Relaxed structures: C16H14IN3O2

In C16H14IN3O2, every O atom was replaced by S, Se or Te. Each began in the structure of C16H14IN3O2, and the atoms and the lattice relaxed within its symmetry.

C16H14IN3O2 (P1), relaxed in r2SCAN+D3(BJ):
36
Lattice="4.0197 0.0108 0.0608 -0.2611 7.2257 0.048 0.1687 -1.1971 12.8329" pbc="T T T"
C 1.565 1.454 0.36
C 2.186 2.665 0.632
H 0.524 6.849 1.193
C 1.276 0.556 1.38
C 2.521 2.98 1.939
H 3.021 3.908 2.18
C 1.589 0.873 2.701
C 2.223 2.1 2.971
H 0.886 5.403 2.977
H 3.382 6.356 3.133
C 0.306 6.114 3.568
O 1.314 0.082 3.758
N 2.52 2.482 4.3
H 0.114 5.683 4.544
N 2.327 3.775 4.672
H 3.258 0.723 5.25
C 3.028 1.766 5.327
N 2.695 3.88 5.907
C 3.143 2.669 6.364
H 1.144 5.887 6.787
O 0.563 0.441 7.201
C 1.311 -0.701 7.613
C 3.586 2.519 7.741
H 2.304 -0.406 7.957
C 0.289 1.384 8.129
H 2.681 4.358 8.315
H 0.532 5.983 8.457
C 3.263 3.517 8.662
C 0.677 1.29 9.466
H 1.247 0.438 9.809
C 3.654 3.409 9.984
C 0.352 2.297 10.367
I 3.075 4.915 11.334
H 0.66 2.212 11.399
H 1.454 -0.002 12.179
H 2.588 2.163 12.671

C16H14IN3O2 (P1), relaxed in r2SCAN+rVV10:
36
Lattice="3.9784 0.0095 0.0698 -0.2607 7.2185 0.0483 0.1964 -1.1943 12.8016" pbc="T T T"
C 1.537 1.448 0.355
C 2.161 2.658 0.624
H 0.499 6.833 1.194
C 1.252 0.549 1.378
C 2.499 2.976 1.93
H 3.001 3.906 2.169
C 1.571 0.869 2.698
C 2.205 2.096 2.964
H 0.875 5.391 2.982
H 3.326 6.341 3.151
C 0.295 6.103 3.575
O 1.303 0.08 3.759
N 2.504 2.48 4.292
H 0.108 5.673 4.554
N 2.313 3.773 4.661
H 3.236 0.719 5.245
C 3.011 1.764 5.32
N 2.684 3.881 5.895
C 3.129 2.672 6.353
H 1.168 5.877 6.768
O 0.59 0.444 7.182
C 1.332 -0.702 7.595
C 3.572 2.521 7.73
H 2.325 -0.409 7.945
C 0.316 1.388 8.111
H 2.664 4.361 8.301
H 0.548 5.975 8.438
C 3.248 3.52 8.649
C 0.702 1.293 9.448
H 1.273 0.441 9.793
C 3.638 3.413 9.972
C 0.376 2.302 10.348
I 3.052 4.916 11.32
H 0.683 2.219 11.382
H 1.447 -0.006 12.143
H 2.588 2.159 12.629

C16H14IN3S2 (P1), relaxed in rVV10:
36
Lattice="3.9979 -0.0175 -0.0243 -0.3085 7.7459 -0.1557 -0.1076 -1.6636 12.9727" pbc="T T T"
C 1.62 1.772 0.183
C 2.102 3.025 0.567
H 0.739 7.548 0.644
C 1.44 0.762 1.129
H 1.032 5.769 1.808
C 2.385 3.26 1.912
H 2.757 4.224 2.246
H 3.42 6.418 2.257
C 1.723 0.976 2.491
C 0.409 6.123 2.639
C 2.186 2.263 2.869
H 0.316 5.319 3.38
S 1.512 -0.283 3.72
N 2.4 2.608 4.238
N 1.875 3.782 4.748
H 3.551 0.989 5.007
C 3.034 1.914 5.222
N 2.175 3.813 6.018
C 2.884 2.68 6.373
S 0.376 0.007 7.141
H 1.113 5.691 7.325
C 3.286 2.455 7.766
C 0.836 6.489 8.028
C -0.061 1.295 8.27
H 2.451 4.347 8.321
H 2.049 -0.869 8.669
C 2.962 3.465 8.694
H 0.136 6.098 8.778
C 0.224 1.187 9.644
H 0.719 0.296 10.024
C 3.264 3.329 10.042
C -0.102 2.199 10.547
I 2.701 4.878 11.39
H 0.135 2.081 11.602
H 1.271 -0.099 12.113
H 2.146 2.155 12.809

C16H14IN3S2 (P1), relaxed in r2SCAN+rVV10:
36
Lattice="3.988 -0.0118 -0.0487 -0.296 7.7506 -0.1872 -0.1885 -1.7209 12.9685" pbc="T T T"
C 1.643 1.776 0.183
C 2.109 3.022 0.582
H 0.775 7.561 0.587
C 1.454 0.763 1.113
H 1.054 5.786 1.739
C 2.368 3.244 1.924
H 3.435 6.449 2.107
H 2.724 4.202 2.274
C 1.714 0.966 2.472
C 0.414 6.144 2.546
C 2.166 2.242 2.863
H 0.289 5.344 3.276
S 1.478 -0.289 3.677
N 2.361 2.572 4.228
N 1.849 3.732 4.728
H 3.49 0.95 4.984
C 2.983 1.873 5.201
N 2.135 3.761 5.988
C 2.829 2.633 6.345
S 0.328 -0.013 7.147
H 1.08 5.7 7.29
C 3.219 2.412 7.734
C 0.793 6.485 7.992
C -0.117 1.259 8.264
H 2.369 4.288 8.279
H 1.981 -0.879 8.673
C 2.884 3.416 8.653
H 0.094 6.08 8.727
C 0.166 1.157 9.63
H 0.666 0.275 10.007
C 3.183 3.285 9.995
C -0.167 2.162 10.525
I 2.608 4.811 11.323
H 0.072 2.052 11.574
H 1.227 -0.145 12.11
H 2.078 2.096 12.831

C16H14IN3Se2 (P1), relaxed in r2SCAN+rVV10:
36
Lattice="4.063 0.0227 -0.1349 -0.2231 7.8842 -0.2583 -0.4979 -1.8746 13.0923" pbc="T T T"
H 2.488 4.061 -0.056
C 1.963 1.977 0.124
H 1.422 -0.036 0.582
C 2.305 3.231 0.616
C 1.725 0.919 0.992
H 1.177 5.994 1.321
H 3.618 6.669 1.597
C 2.402 3.414 1.987
C 0.494 6.262 2.126
C 1.833 1.083 2.374
H 2.644 4.377 2.415
H 0.327 5.391 2.757
C 2.173 2.357 2.855
Se 1.51 -0.341 3.603
N 2.239 2.619 4.246
N 1.576 3.674 4.787
H 3.541 1.105 4.941
C 2.892 1.925 5.202
N 1.799 3.648 6.061
C 2.602 2.585 6.382
Se -0.044 -0.282 7.171
H 0.765 5.471 7.464
C 2.998 2.342 7.766
C 0.548 6.321 8.112
C 3.626 1.166 8.233
H 2.22 4.247 8.324
C 2.71 3.356 8.688
H 1.697 -1.159 8.779
H -0.138 6.024 8.905
C -0.114 1.036 9.724
C 3.037 3.219 10.022
H 0.373 0.143 10.093
C -0.397 2.052 10.627
I 2.536 4.773 11.35
H -0.129 1.941 11.67
H 1.38 -0.062 12.147

C16H14IN3Te2 (P1), unstable to distortion according to a learned potential, relaxed in rVV10:
36
Lattice="4.2247 0.027 -0.187 -0.2182 7.9512 -0.3198 -0.7207 -2.0078 13.3279" pbc="T T T"
H 2.733 4.259 0.045
C 2.227 2.151 0.117
H 1.69 0.105 0.473
C 2.522 3.398 0.68
C 1.958 1.052 0.939
H 1.143 6.143 0.883
H 3.728 6.676 1.261
C 0.469 6.228 1.74
C 2.537 3.533 2.069
H 0.345 5.242 2.197
C 1.989 1.163 2.339
H 2.738 4.49 2.547
C 2.28 2.429 2.886
Te 1.56 -0.507 3.619
N 2.266 2.641 4.3
N 1.494 3.634 4.859
H 3.676 1.206 5.008
C 2.928 1.95 5.27
N 1.665 3.563 6.157
C 2.537 2.536 6.469
Te -0.327 -0.617 7.236
C 2.916 2.271 7.864
H 0.521 5.127 7.871
C 3.521 1.077 8.336
H 2.186 4.21 8.421
C 0.365 6.071 8.405
H 1.324 6.501 8.709
C 2.645 3.299 8.79
H -0.3 5.923 9.26
C -0.368 0.948 9.885
C 2.962 3.156 10.133
H 0.112 0.046 10.265
C -0.639 1.974 10.795
I 2.476 4.744 11.465
H -0.366 1.859 11.843
H 1.486 0.021 12.361
